Relaxed structures: Sc2PbSnO6

In Sc2PbSnO6, every Pb atom was replaced by Ca, Ge, Sr or Ba. Each began in the structure of Sc2PbSnO6, and the atoms and the lattice relaxed within its symmetry.

Sc2PbSnO6 (R3), relaxed in PBE (VASP):
{"group": "R3", "cell": {"a": 5.596, "c": 14.899}, "sites": [["O", "9b", 0.0095, 0.6755, 0.7906], ["O", "9b", 0.1053, 0.3577, 0.2818], ["Pb", "3a", 0, 0, 0.9854], ["Sc", "3a", 0, 0, 0.2133], ["Sc", "3a", 0, 0, 0.7225], ["Sn", "3a", 0, 0, 0.5155]]}
